Relaxed structures: HfPt4S4Se6

One point defect at a time was put into HfPt4S4Se6: S vacancy (next to 2 Hf and 1 Pt); Se vacancy (site 1 of 3); Se vacancy (site 3 of 3). The perfect cell has 30 atoms. Its lattice was held, and the atoms relaxed.

A neutral S vacancy (next to 2 Hf and 1 Pt) in HfPt4S4Se6 (C2/m), 30-atom cell, relaxed in r2SCAN+D3(BJ):
29
Lattice="0 7.3162 0 2.4472 0 -8.0469 -10.8399 -1.8291 0.0469" pbc="T T T"
Se -5.965 3.673 -7.792
Se -6.006 0.025 -7.727
Pt -4.355 1.843 -7.217
Pt -4.361 5.511 -7.229
Se -2.743 0.014 -6.657
Se -2.745 3.682 -6.674
S -8.577 1.856 -6.208
S -8.596 5.446 -6.14
Pt -7.093 3.651 -5.568
Pt -7.143 -0.007 -5.494
Se -5.5 1.822 -4.972
Se -5.511 5.49 -4.989
S -0.417 1.793 -4.819
Hf -9.553 1.526 -3.901
Hf 0.949 7.178 -3.936
S -8.165 3.596 -3.4
S -8.09 -0.24 -3.224
Se -2.766 3.784 -3.056
Se -2.792 0.019 -3.033
Pt -1.228 1.893 -2.476
Pt -1.119 5.589 -2.517
S 0.201 3.757 -1.775
S 0.174 0.05 -1.634
Se -5.626 1.86 -1.427
Se -5.605 5.522 -1.39
Pt -3.995 0.036 -0.815
Pt -3.998 3.704 -0.827
Se -2.381 1.881 -0.276
Se -2.511 5.524 0.009

A neutral S vacancy (next to 2 Hf and 1 Pt) in HfPt4S4Se6 (C2/m), 30-atom cell, relaxed in rVV10:
29
Lattice="0 7.4723 0 2.6321 0 -8.0176 -10.9871 -1.8681 0.2511" pbc="T T T"
Se 0.109 5.652 -7.872
Se -5.951 0.029 -7.563
Se -5.914 3.749 -7.627
Pt -4.277 5.628 -7.056
Pt -4.265 1.884 -7.042
Se -2.619 0.007 -6.483
Se -2.621 3.768 -6.497
S -8.585 1.887 -6.029
S -8.611 5.561 -5.951
Pt -7.084 3.726 -5.365
Pt -7.125 -0.011 -5.291
S -0.33 1.838 -4.853
Se -5.463 5.6 -4.765
Se -5.448 1.866 -4.745
Hf 1.008 7.311 -3.957
Hf -9.574 1.52 -3.709
S -8.241 3.669 -3.184
S -8.137 -0.279 -2.992
Se -2.823 0.029 -3.008
Se -2.794 3.88 -3.033
Pt -1.214 1.945 -2.467
Pt -1.105 5.727 -2.527
S 0.247 3.859 -1.802
S 0.222 0.056 -1.63
Se -5.696 1.904 -1.339
Se -5.676 5.637 -1.292
Pt -4.032 0.041 -0.721
Pt -4.032 3.788 -0.728
Se -2.373 1.925 -0.205

A neutral Se vacancy (site 1 of 3) in HfPt4S4Se6 (C2/m), 30-atom cell, relaxed in r2SCAN+D3(BJ):
29
Lattice="0 7.3162 0 2.4472 0 -8.0469 -10.8399 -1.8291 0.0469" pbc="T T T"
Se -5.945 0.003 -7.769
Se -5.948 3.663 -7.762
Pt -4.35 1.817 -7.273
Pt -4.352 5.507 -7.26
Se -2.756 3.659 -6.653
S -8.45 1.84 -6.296
S -8.481 5.487 -6.132
Pt -7.042 0.009 -5.521
Pt -7.005 3.662 -5.539
Se -5.388 1.808 -4.991
Se -5.415 5.52 -4.982
S -0.413 1.846 -4.745
S -0.418 5.44 -4.736
Hf -9.496 1.796 -4.027
Hf 1.044 -0.022 -3.946
S -8.022 -0.05 -3.253
S -8.006 3.681 -3.296
Se -2.924 0.01 -3.03
Se -2.9 3.658 -3.034
Pt -1.329 1.821 -2.439
Pt -1.341 5.504 -2.443
S 0.11 3.676 -1.809
S 0.096 -0.009 -1.647
Se -5.658 1.819 -1.406
Se -5.657 5.507 -1.393
Pt -4.113 0.007 -0.797
Pt -4.059 3.662 -0.82
Se -2.476 1.814 -0.209
Se -2.483 5.514 -0.206

A neutral Se vacancy (site 1 of 3) in HfPt4S4Se6 (C2/m), 30-atom cell, relaxed in rVV10:
29
Lattice="0 7.4723 0 2.6321 0 -8.0176 -10.9871 -1.8681 0.2511" pbc="T T T"
Se -5.908 0.003 -7.624
Se -5.941 3.738 -7.63
Pt -4.283 1.861 -7.122
Pt -4.289 5.616 -7.11
Se -2.657 3.737 -6.491
S -8.496 1.869 -6.123
S -8.528 5.61 -5.923
Pt -7.024 3.738 -5.354
Pt -7.047 0.01 -5.326
Se -5.355 1.852 -4.796
Se -5.386 5.63 -4.789
S -0.324 1.904 -4.738
S -0.329 5.55 -4.74
Hf 1.093 -0.017 -3.933
Hf -9.499 1.842 -3.815
S -8.052 3.776 -3.066
S -8.068 -0.056 -3.016
Se -2.92 0.007 -3.002
Se -2.902 3.736 -2.989
Pt -1.286 1.857 -2.396
Pt -1.3 5.621 -2.407
S 0.19 3.758 -1.791
S 0.178 -0.019 -1.597
Se -5.714 1.852 -1.308
Se -5.713 5.627 -1.295
Pt -4.13 0.006 -0.701
Pt -4.083 3.739 -0.719
Se -2.457 1.85 -0.113
Se -2.465 5.631 -0.112

A neutral Se vacancy (site 3 of 3) in HfPt4S4Se6 (C2/m), 30-atom cell, relaxed in r2SCAN+D3(BJ):
29
Lattice="0 7.3162 0 2.4472 0 -8.0469 -10.8399 -1.8291 0.0469" pbc="T T T"
Se -5.933 3.659 -7.678
Pt -4.321 1.83 -7.049
Pt -4.322 5.487 -7.049
Se -2.715 3.66 -6.553
Se -2.741 0 -6.533
S -8.401 1.788 -6.384
S -8.404 5.529 -6.381
Pt -7.046 0.001 -5.46
Pt -7.08 3.658 -5.488
Se -5.496 1.816 -4.874
Se -5.497 5.501 -4.874
S -0.374 1.843 -4.786
S -0.362 5.471 -4.791
Hf -9.475 1.821 -4.137
Hf -9.503 5.491 -4.14
S -8.047 -0.01 -3.162
S -8.024 3.665 -3.226
Se -3 -0.004 -3.049
Se -3.006 3.662 -3.029
Pt -1.384 1.832 -2.551
Pt -1.373 5.484 -2.55
S 0.071 0.009 -1.937
S 0.076 3.648 -1.936
Se -5.706 1.808 -1.261
Se -5.707 5.509 -1.261
Pt -4.055 -0.001 -0.752
Pt -4.071 3.66 -0.736
Se -2.418 1.828 -0.278
Se -2.411 5.489 -0.281

A neutral Se vacancy (site 3 of 3) in HfPt4S4Se6 (C2/m), 30-atom cell, relaxed in rVV10:
29
Lattice="0 7.4723 0 2.6321 0 -8.0176 -10.9871 -1.8681 0.2511" pbc="T T T"
Se -5.9 3.735 -7.539
Pt -4.243 1.879 -6.904
Pt -4.245 5.594 -6.906
Se -2.642 -0.001 -6.384
Se -2.572 3.74 -6.392
S -8.461 1.825 -6.199
S -8.467 5.647 -6.202
Pt -7.101 0 -5.256
Pt -7.094 3.736 -5.308
S -0.281 1.889 -4.779
S -0.263 5.583 -4.77
Se -5.478 1.841 -4.698
Se -5.479 5.631 -4.699
Hf -9.514 -1.847 -3.914
Hf -9.492 1.849 -3.908
Se -3.003 0 -3.025
S -8.054 3.746 -2.995
Se -3.008 3.735 -2.998
S -8.128 -0.01 -2.847
Pt -1.344 1.871 -2.52
Pt -1.341 5.6 -2.518
S 0.135 0 -1.923
S 0.138 3.735 -1.91
Se -5.77 1.853 -1.18
Se -5.769 5.62 -1.182
Pt -4.09 0 -0.672
Pt -4.092 3.737 -0.652
Se -2.409 1.862 -0.194
Se -2.406 5.611 -0.194
